Relaxed structures: Pt2Si3

Biaxial strain was applied to Pt2Si3 in the (0001) plane. Positive strain is tensile. The atoms and the rest of the lattice relaxed, so that the only stress is the imposed one.

Pt2Si3 (P63/mmc), -1.6% biaxial strain in the (0001) plane, relaxed in PBE (VASP):
{"group": "P6_3/mmc", "cell": {"a": 3.876, "c": 12.209}, "sites": [["Pt", "4f", "1/3", "2/3", 0.1379], ["Si", "2b", 0, 0, 0.25], ["Si", "4f", "1/3", "2/3", 0.5633]]}

Pt2Si3 (P63/mmc), -0.8% biaxial strain in the (0001) plane, relaxed in PBE (VASP):
{"group": "P6_3/mmc", "cell": {"a": 3.907, "c": 12.149}, "sites": [["Pt", "4f", "1/3", "2/3", 0.1375], ["Si", "2b", 0, 0, 0.25], ["Si", "4f", "1/3", "2/3", 0.5643]]}

Pt2Si3 (P63/mmc), +1.6% biaxial strain in the (0001) plane, other dimensions held, relaxed in PBE (VASP):
{"group": "P6_3/mmc", "cell": {"a": 4.002, "c": 12.092}, "sites": [["Pt", "4f", "1/3", "2/3", 0.1364], ["Si", "2b", 0, 0, 0.25], ["Si", "4f", "1/3", "2/3", 0.5665]]}
